ZrPtCoAl (F-43m)

This crystal was built from ZrIrCuAl (F-43m) by replacing Cu by Co, then replacing Ir by Pt.

Our DFT code relaxed the cell in r2SCAN, with our DFT code's soft PAW datasets, plane waves to 500 eV, Gaussian smearing of 0.1 eV. A copy was also relaxed with the hybrid HSE06 (our DFT code) and PBEsol (our DFT code).

Computing times, on virtual CPUs of a shared AMD EPYC server
Method | k-points | One run
r2SCAN (our DFT code) | 11×11×11 | 71 s on 1 CPU
r2SCAN (VASP) | 11×11×11 | not given
PBEsol (our DFT code) | 11×11×11 | 43 s on 1 CPU
r2SCAN (our DFT code, second run) | 11×11×11 | 44 s on 1 CPU
HSE06 (our DFT code) | 10×10×10 | 51 s on 8 CPUs
HISS (our DFT code) | 10×10×10 | 51 s on 8 CPUs
RPA@PBEsol (VASP) | n/a | not given
PBEsol+DMFT (w2dynamics) | 16×16×16 | not given
One run is the wall time to compute the 4-atom cell from scratch, at fixed geometry with those k-points, plus any analysis of its bands, orbitals and charges, which differs between methods. The RPA's time for a cell covers about twenty starts of its program, on the primitive cell and several k-meshes, which count as one run. DMFT's k-points and times are for primitive cells, which can have fewer atoms, and one run covers its bands and all the iterations of its loop.

r2SCAN tends to overstate a metal's moments. HSE06 tends to make a metal's bands too wide and its moments too large, so a GGA is often nearer to measurement. The density of states is a broadened average over interpolated bands, and can be 20% or more from the value at the Fermi level itself. Bulk ZrPtCoAl was computed with parallel spins. At its relaxed geometry under PBEsol, the lower of two antiparallel starts ends about 60 meV per magnetic atom lower, so the moment, gap and stability given are not the ground state's. That test may not hold for r2SCAN, which finds much larger moments.

Property | Method and value
Formation energy (eV/atom) | r2SCAN gives −0.856, HSE06 gives −1.063, PBEsol gives −0.726
Spin moment per atom (μB) | r2SCAN gives 0.49, HSE06 gives 0.50, PBEsol gives 0.35
Volume per atom (Å³) | r2SCAN gives 15.66, HSE06 gives 15.70, PBEsol gives 15.21
Bulk modulus (GPa) | HSE06 gives 169
Density of states at E_F (states/eV per atom) | r2SCAN gives 0.21, HSE06 gives 0.10, PBEsol gives 0.80
Shear modulus (GPa) | HSE06 gives 76

It has no band gap in r2SCAN. It has none in HSE06 or HISS either. Local-orbital LDA in the program SIESTA disagrees on the spin moment per atom, giving 0.01 μB. The machine-learned potential PET-OMat-S disagrees on the shear modulus, giving 42 GPa. Dynamical mean-field theory (PBEsol+DMFT in w2dynamics; U = 7.3 eV and J = 0.88 eV on Co d) describes the paramagnet at 600 K. Such results depend on U and J. The paramagnet is a bad metal, in which d electrons of Co scatter too strongly to form quasiparticles, so it has no mass enhancement. It has unscreened d moments of up to 1.4 μB.

At 0 K, r2SCAN finds no imaginary vibration at the zone centre, though PBEsol finds it unstable against strain. The RPA's numerical error is about 5 meV per atom in a crystal with a clear gap and 15 in one without (40 in a magnetic metal), or at times three times that, so it doesn't resolve smaller differences. Its formation energies count from magnetic elements whose own energies can be 0.1 to 0.2 eV per atom off. In RPA@PBEsol (VASP), at the r2SCAN geometry and so with some strain energy, this crystal's formation energy from the elements is −0.749 eV/atom.

The crystal is cubic (F-43m). Its primitive cell in fractional coordinates:
a, b, c = 4.457, 4.457, 4.457 Å; α, β, γ = 60°, 60°, 60°
Al 0.5 0.5 0.5
Co 0.25 0.25 0.25
Zr 0 0 0
Pt 0.75 0.75 0.75